Relaxed structures: InAl3PSb3

A uniaxial stress strained InAl3PSb3 along [11-20]. Positive strain is tensile. Indices refer to the conventional cell of the ordered crystal (R3m). The atoms and the rest of the lattice relaxed, so that the only stress is the imposed one.

InAl3PSb3 (R3m), relaxed in HSE06 (our DFT code):
{"group": "R3m", "cell": {"a": 4.317, "c": 42.174}, "sites": [["Al", "3a", 0, 0, 0.2498], ["Al", "3a", 0, 0, 0.4982], ["Al", "3a", 0, 0, 0.7466], ["In", "3a", 0, 0, 0.0051], ["P", "3a", 0, 0, 0.6905], ["Sb", "3a", 0, 0, 0.1866], ["Sb", "3a", 0, 0, 0.435], ["Sb", "3a", 0, 0, 0.938]]}

InAl3PSb3 (R3m), relaxed in AM05 (VASP):
{"group": "R3m", "cell": {"a": 4.321, "c": 42.186}, "sites": [["Al", "3a", 0, 0, 0.2535], ["Al", "3a", 0, 0, 0.5018], ["Al", "3a", 0, 0, 0.75], ["In", "3a", 0, 0, 0.9948], ["P", "3a", 0, 0, 0.3096], ["Sb", "3a", 0, 0, 0.0618], ["Sb", "3a", 0, 0, 0.5651], ["Sb", "3a", 0, 0, 0.8134]]}

InAl3PSb3 (R3m), relaxed in optPBE-vdW (VASP):
{"group": "R3m", "cell": {"a": 4.377, "c": 42.698}, "sites": [["Al", "3a", 0, 0, 0.2533], ["Al", "3a", 0, 0, 0.5018], ["Al", "3a", 0, 0, 0.7502], ["In", "3a", 0, 0, 0.9948], ["P", "3a", 0, 0, 0.3091], ["Sb", "3a", 0, 0, 0.0622], ["Sb", "3a", 0, 0, 0.565], ["Sb", "3a", 0, 0, 0.8135]]}

InAl3PSb3 (R3m), -1% uniaxial strain along [11-20], relaxed in HSE06 (our DFT code):
{"group": "Cm", "cell": {"a": 7.5, "b": 4.274, "c": 14.293, "beta": 99.84}, "sites": [["Al", "2a", 0.0024, 0.5, 0.5055], ["Al", "2a", 0.2509, 0.5, 0.2507], ["Al", "2a", 0.2539, 0, 0.7603], ["In", "2a", 0.4953, 0.5, 0.9848], ["P", "2a", 0.3089, 0, 0.9282], ["Sb", "2a", 0.0616, 0, 0.1858], ["Sb", "2a", 0.0643, 0.5, 0.6947], ["Sb", "2a", 0.3129, 0.5, 0.4401]]}

InAl3PSb3 (R3m), -1% uniaxial strain along [11-20], relaxed in PBEsol (our DFT code):
{"group": "Cm", "cell": {"a": 7.486, "b": 4.264, "c": 14.252, "beta": 99.84}, "sites": [["Al", "2a", 0.0024, 0.5, 0.5055], ["Al", "2a", 0.2508, 0.5, 0.2504], ["Al", "2a", 0.254, 0, 0.7605], ["In", "2a", 0.4953, 0.5, 0.9847], ["P", "2a", 0.309, 0, 0.9287], ["Sb", "2a", 0.0614, 0, 0.1854], ["Sb", "2a", 0.0643, 0.5, 0.6949], ["Sb", "2a", 0.3128, 0.5, 0.44]]}

InAl3PSb3 (R3m), -1% uniaxial strain along [11-20], relaxed in r2SCAN (our DFT code):
{"group": "Cm", "cell": {"a": 7.512, "b": 4.28, "c": 14.305, "beta": 99.84}, "sites": [["Al", "2a", 0.0024, 0.5, 0.5055], ["Al", "2a", 0.2509, 0.5, 0.2506], ["Al", "2a", 0.2539, 0, 0.7603], ["In", "2a", 0.4954, 0.5, 0.9849], ["P", "2a", 0.3088, 0, 0.928], ["Sb", "2a", 0.0616, 0, 0.1859], ["Sb", "2a", 0.0643, 0.5, 0.6947], ["Sb", "2a", 0.3129, 0.5, 0.4401]]}

InAl3PSb3 (R3m), -1% uniaxial strain along [11-20], relaxed in AM05 (VASP):
{"group": "Cm", "cell": {"a": 7.509, "b": 4.278, "c": 14.298, "beta": 99.85}, "sites": [["Al", "2a", 0.0024, 0.5, 0.5056], ["Al", "2a", 0.2508, 0.5, 0.2503], ["Al", "2a", 0.254, 0, 0.7608], ["In", "2a", 0.4953, 0.5, 0.9845], ["P", "2a", 0.309, 0, 0.9286], ["Sb", "2a", 0.0614, 0, 0.1852], ["Sb", "2a", 0.0643, 0.5, 0.695], ["Sb", "2a", 0.3128, 0.5, 0.4399]]}

InAl3PSb3 (R3m), -1% uniaxial strain along [11-20], relaxed in LDA (SIESTA):
{"group": "Cm", "cell": {"a": 7.456, "b": 4.248, "c": 14.197, "beta": 99.84}, "sites": [["Al", "2a", 0.0024, 0.5, 0.5054], ["Al", "2a", 0.2507, 0.5, 0.2503], ["Al", "2a", 0.2539, 0, 0.7602], ["In", "2a", 0.4956, 0.5, 0.9852], ["P", "2a", 0.3091, 0, 0.9287], ["Sb", "2a", 0.0613, 0, 0.1854], ["Sb", "2a", 0.0643, 0.5, 0.6948], ["Sb", "2a", 0.3128, 0.5, 0.4398]]}

InAl3PSb3 (R3m), -2% uniaxial strain along [11-20], relaxed in HSE06 (our DFT code):
{"group": "Cm", "cell": {"a": 7.524, "b": 4.23, "c": 14.31, "beta": 99.64}, "sites": [["Al", "2a", 0.003, 0.5, 0.5057], ["Al", "2a", 0.2517, 0.5, 0.2509], ["Al", "2a", 0.2544, 0, 0.7605], ["In", "2a", 0.4958, 0.5, 0.985], ["P", "2a", 0.3082, 0, 0.9281], ["Sb", "2a", 0.0611, 0, 0.1855], ["Sb", "2a", 0.0636, 0.5, 0.6945], ["Sb", "2a", 0.3123, 0.5, 0.4399]]}

InAl3PSb3 (R3m), -2% uniaxial strain along [11-20], relaxed in PBEsol (our DFT code):
{"group": "Cm", "cell": {"a": 7.51, "b": 4.221, "c": 14.269, "beta": 99.62}, "sites": [["Al", "2a", 0.003, 0.5, 0.5057], ["Al", "2a", 0.2516, 0.5, 0.2506], ["Al", "2a", 0.2545, 0, 0.7607], ["In", "2a", 0.4958, 0.5, 0.9849], ["P", "2a", 0.3083, 0, 0.9285], ["Sb", "2a", 0.0609, 0, 0.1852], ["Sb", "2a", 0.0636, 0.5, 0.6947], ["Sb", "2a", 0.3122, 0.5, 0.4397]]}

InAl3PSb3 (R3m), -2% uniaxial strain along [11-20], relaxed in r2SCAN (our DFT code):
{"group": "Cm", "cell": {"a": 7.535, "b": 4.237, "c": 14.321, "beta": 99.63}, "sites": [["Al", "2a", 0.003, 0.5, 0.5057], ["Al", "2a", 0.2516, 0.5, 0.2508], ["Al", "2a", 0.2543, 0, 0.7605], ["In", "2a", 0.4959, 0.5, 0.9851], ["P", "2a", 0.3082, 0, 0.9279], ["Sb", "2a", 0.0611, 0, 0.1857], ["Sb", "2a", 0.0636, 0.5, 0.6945], ["Sb", "2a", 0.3123, 0.5, 0.4399]]}

InAl3PSb3 (R3m), -2% uniaxial strain along [11-20], relaxed in AM05 (VASP):
{"group": "Cm", "cell": {"a": 7.533, "b": 4.235, "c": 14.315, "beta": 99.64}, "sites": [["Al", "2a", 0.003, 0.5, 0.5058], ["Al", "2a", 0.2516, 0.5, 0.2505], ["Al", "2a", 0.2545, 0, 0.761], ["In", "2a", 0.4958, 0.5, 0.9847], ["P", "2a", 0.3084, 0, 0.9285], ["Sb", "2a", 0.0609, 0, 0.185], ["Sb", "2a", 0.0636, 0.5, 0.6947], ["Sb", "2a", 0.3121, 0.5, 0.4397]]}

InAl3PSb3 (R3m), -2% uniaxial strain along [11-20], relaxed in LDA (SIESTA):
{"group": "Cm", "cell": {"a": 7.481, "b": 4.205, "c": 14.214, "beta": 99.62}, "sites": [["Al", "2a", 0.003, 0.5, 0.5056], ["Al", "2a", 0.2514, 0.5, 0.2505], ["Al", "2a", 0.2544, 0, 0.7604], ["In", "2a", 0.4962, 0.5, 0.9855], ["P", "2a", 0.3085, 0, 0.9286], ["Sb", "2a", 0.0608, 0, 0.1852], ["Sb", "2a", 0.0636, 0.5, 0.6946], ["Sb", "2a", 0.3121, 0.5, 0.4396]]}

InAl3PSb3 (R3m), -3% uniaxial strain along [11-20], relaxed in HSE06 (our DFT code):
{"group": "Cm", "cell": {"a": 7.547, "b": 4.187, "c": 14.326, "beta": 99.44}, "sites": [["Al", "2a", 0.0036, 0.5, 0.5059], ["Al", "2a", 0.2524, 0.5, 0.2511], ["Al", "2a", 0.2549, 0, 0.7607], ["In", "2a", 0.4963, 0.5, 0.9852], ["P", "2a", 0.3076, 0, 0.9279], ["Sb", "2a", 0.0607, 0, 0.1853], ["Sb", "2a", 0.0629, 0.5, 0.6942], ["Sb", "2a", 0.3117, 0.5, 0.4396]]}

InAl3PSb3 (R3m), -3% uniaxial strain along [11-20], relaxed in PBEsol (our DFT code):
{"group": "Cm", "cell": {"a": 7.534, "b": 4.178, "c": 14.287, "beta": 99.42}, "sites": [["Al", "2a", 0.0037, 0.5, 0.506], ["Al", "2a", 0.2524, 0.5, 0.2508], ["Al", "2a", 0.255, 0, 0.7609], ["In", "2a", 0.4964, 0.5, 0.9851], ["P", "2a", 0.3077, 0, 0.9284], ["Sb", "2a", 0.0605, 0, 0.1849], ["Sb", "2a", 0.0628, 0.5, 0.6944], ["Sb", "2a", 0.3115, 0.5, 0.4395]]}

InAl3PSb3 (R3m), -3% uniaxial strain along [11-20], relaxed in r2SCAN (our DFT code):
{"group": "Cm", "cell": {"a": 7.559, "b": 4.193, "c": 14.337, "beta": 99.43}, "sites": [["Al", "2a", 0.0036, 0.5, 0.5059], ["Al", "2a", 0.2523, 0.5, 0.251], ["Al", "2a", 0.2548, 0, 0.7607], ["In", "2a", 0.4964, 0.5, 0.9853], ["P", "2a", 0.3076, 0, 0.9277], ["Sb", "2a", 0.0607, 0, 0.1854], ["Sb", "2a", 0.0629, 0.5, 0.6943], ["Sb", "2a", 0.3117, 0.5, 0.4397]]}

InAl3PSb3 (R3m), -3% uniaxial strain along [11-20], relaxed in AM05 (VASP):
{"group": "Cm", "cell": {"a": 7.556, "b": 4.192, "c": 14.333, "beta": 99.44}, "sites": [["Al", "2a", 0.0036, 0.5, 0.506], ["Al", "2a", 0.2523, 0.5, 0.2507], ["Al", "2a", 0.2551, 0, 0.7612], ["In", "2a", 0.4963, 0.5, 0.9849], ["P", "2a", 0.3078, 0, 0.9284], ["Sb", "2a", 0.0604, 0, 0.1847], ["Sb", "2a", 0.0629, 0.5, 0.6945], ["Sb", "2a", 0.3115, 0.5, 0.4395]]}

InAl3PSb3 (R3m), -3% uniaxial strain along [11-20], relaxed in optPBE-vdW (VASP):
{"group": "Cm", "cell": {"a": 7.651, "b": 4.246, "c": 14.502, "beta": 99.44}, "sites": [["Al", "2a", 0.0036, 0.5, 0.506], ["Al", "2a", 0.2523, 0.5, 0.2512], ["Al", "2a", 0.2548, 0, 0.7605], ["In", "2a", 0.4963, 0.5, 0.9851], ["P", "2a", 0.3074, 0, 0.9269], ["Sb", "2a", 0.0607, 0, 0.1858], ["Sb", "2a", 0.063, 0.5, 0.6944], ["Sb", "2a", 0.3118, 0.5, 0.44]]}

InAl3PSb3 (R3m), -3% uniaxial strain along [11-20], relaxed in LDA (SIESTA):
{"group": "Cm", "cell": {"a": 7.505, "b": 4.162, "c": 14.231, "beta": 99.41}, "sites": [["Al", "2a", 0.0036, 0.5, 0.5058], ["Al", "2a", 0.2521, 0.5, 0.2507], ["Al", "2a", 0.255, 0, 0.7606], ["In", "2a", 0.4967, 0.5, 0.9857], ["P", "2a", 0.3079, 0, 0.9284], ["Sb", "2a", 0.0602, 0, 0.185], ["Sb", "2a", 0.0629, 0.5, 0.6944], ["Sb", "2a", 0.3115, 0.5, 0.4394]]}

InAl3PSb3 (R3m), -3% uniaxial strain along [11-20], other dimensions held, relaxed in HSE06 (our DFT code):
{"group": "Cm", "cell": {"a": 7.477, "b": 4.187, "c": 14.277, "beta": 100.05}, "sites": [["Al", "2a", 0.0035, 0.5, 0.5059], ["Al", "2a", 0.2521, 0.5, 0.251], ["Al", "2a", 0.2545, 0, 0.7607], ["In", "2a", 0.4973, 0.5, 0.9852], ["P", "2a", 0.3085, 0, 0.9281], ["Sb", "2a", 0.0602, 0, 0.1852], ["Sb", "2a", 0.0624, 0.5, 0.6942], ["Sb", "2a", 0.3114, 0.5, 0.4396]]}

InAl3PSb3 (R3m), -3% uniaxial strain along [11-20], other dimensions held, relaxed in PBEsol (our DFT code):
{"group": "Cm", "cell": {"a": 7.461, "b": 4.178, "c": 14.235, "beta": 100.06}, "sites": [["Al", "2a", 0.0036, 0.5, 0.5059], ["Al", "2a", 0.2522, 0.5, 0.2508], ["Al", "2a", 0.2545, 0, 0.761], ["In", "2a", 0.4974, 0.5, 0.9851], ["P", "2a", 0.3087, 0, 0.9286], ["Sb", "2a", 0.0601, 0, 0.1848], ["Sb", "2a", 0.0622, 0.5, 0.6944], ["Sb", "2a", 0.3113, 0.5, 0.4394]]}

InAl3PSb3 (R3m), -3% uniaxial strain along [11-20], other dimensions held, relaxed in r2SCAN (our DFT code):
{"group": "Cm", "cell": {"a": 7.488, "b": 4.193, "c": 14.289, "beta": 100.06}, "sites": [["Al", "2a", 0.0034, 0.5, 0.5059], ["Al", "2a", 0.252, 0.5, 0.251], ["Al", "2a", 0.2545, 0, 0.7607], ["In", "2a", 0.4975, 0.5, 0.9853], ["P", "2a", 0.3086, 0, 0.9279], ["Sb", "2a", 0.0602, 0, 0.1854], ["Sb", "2a", 0.0624, 0.5, 0.6942], ["Sb", "2a", 0.3114, 0.5, 0.4396]]}

InAl3PSb3 (R3m), -3% uniaxial strain along [11-20], other dimensions held, relaxed in AM05 (VASP):
{"group": "Cm", "cell": {"a": 7.485, "b": 4.192, "c": 14.282, "beta": 100.06}, "sites": [["Al", "2a", 0.0035, 0.5, 0.506], ["Al", "2a", 0.2522, 0.5, 0.2507], ["Al", "2a", 0.2546, 0, 0.7612], ["In", "2a", 0.4971, 0.5, 0.9849], ["P", "2a", 0.3086, 0, 0.9286], ["Sb", "2a", 0.0602, 0, 0.1846], ["Sb", "2a", 0.0623, 0.5, 0.6945], ["Sb", "2a", 0.3113, 0.5, 0.4394]]}

InAl3PSb3 (R3m), -3% uniaxial strain along [11-20], other dimensions held, relaxed in LDA (SIESTA):
{"group": "Cm", "cell": {"a": 7.431, "b": 4.162, "c": 14.18, "beta": 100.06}, "sites": [["Al", "2a", 0.0035, 0.5, 0.5059], ["Al", "2a", 0.2521, 0.5, 0.2507], ["Al", "2a", 0.2546, 0, 0.7607], ["In", "2a", 0.4975, 0.5, 0.9857], ["P", "2a", 0.3087, 0, 0.9286], ["Sb", "2a", 0.0601, 0, 0.1849], ["Sb", "2a", 0.0624, 0.5, 0.6943], ["Sb", "2a", 0.3112, 0.5, 0.4393]]}
